WNiGa (P-62m)

WNiGa was derived from TaNiGa (P-62m) by replacing Ta by W.

Structure relaxed by r2SCAN in our DFT code. Also run on that structure: the hybrid HSE06 (our DFT code) and the hybrid HSE03 (our DFT code). Relaxed separately: PBEsol (our DFT code).

Computing times, on virtual CPUs of a shared AMD EPYC server
Method | k-points | One run
r2SCAN (our DFT code) | 6×6×8 | 56 s on 1 CPU
r2SCAN (GPAW) | 6×6×8 | not given
PBEsol (our DFT code) | 6×6×8 | 32 s on 1 CPU
SCAN (VASP) | 6×6×8 | not given
MS-B86bl (VASP) | 6×6×8 | not given
HSE06 (our DFT code) | 6×6×8 | 61 s on 6 CPUs
HSE03 (our DFT code) | 6×6×8 | 56 s on 6 CPUs
PBEsol+DMFT (w2dynamics) | 12×8×8 | not given
One run is the wall time to compute the 9-atom cell from scratch, at fixed geometry with those k-points, plus any analysis of its bands, orbitals and charges, which differs between methods. DMFT's k-points and times are for primitive cells, which can have fewer atoms, and one run covers its bands and all the iterations of its loop.

The properties listed below are for a state with no moment on Ni. HSE06 tends to make a metal's bands too wide and its moments too large, so a GGA is often nearer to measurement. HSE03 tends to make a metal's bands too wide and its moments too large, so a GGA is often nearer to measurement. HSE03 is the screened hybrid HSE with about the range that was first printed for it, which is shorter than HSE06's. The density of states is a broadened average over interpolated bands, and can be 20% or more from the value at the Fermi level itself.

Property | Method and value
Formation energy (eV/atom) | r2SCAN gives 0.115, PBEsol gives 0.058
Volume per atom (Å³) | r2SCAN gives 13.35, PBEsol gives 13.24
Bulk modulus (GPa) | PBEsol gives 232
Density of states at E_F (states/eV per atom) | r2SCAN gives 1.00, HSE06 gives 0.67, PBEsol gives 1.07, HSE03 gives 0.76
Shear modulus (GPa) | PBEsol gives 62
Debye temperature from elasticity (K) | PBEsol gives 309
Highest phonon at Γ (cm⁻¹) | PBEsol gives 313

It has no band gap in r2SCAN, and the states at the Fermi level are mainly W d and Ni d. It has none in HSE06 or HSE03 either. The machine-learned potential MACE-MPA-0 has no result, as it relaxes the parent to another structure. Dynamical mean-field theory (PBEsol+DMFT in w2dynamics; U = 8.5 eV and J = 0.93 eV on Ni d) describes the paramagnet at 600 K. Such results depend on U and J. The paramagnet is a Fermi liquid. It has a mass enhancement of 1.1 and no large unscreened d moment.

At 0 K, PBEsol finds an imaginary vibration in a supercell of 144 atoms, which may only come from too few k-points. In r2SCAN it is unstable against its elements.

Hexagonal, P-62m (No. 189), with a = 6.176 Å, c = 3.637 Å
Ni 1a (0, 0, 0), 2d (1/3, 2/3, 1/2)
Ga 3g (0, 0.7445, 1/2)
W 3f (0, 0.4174, 0)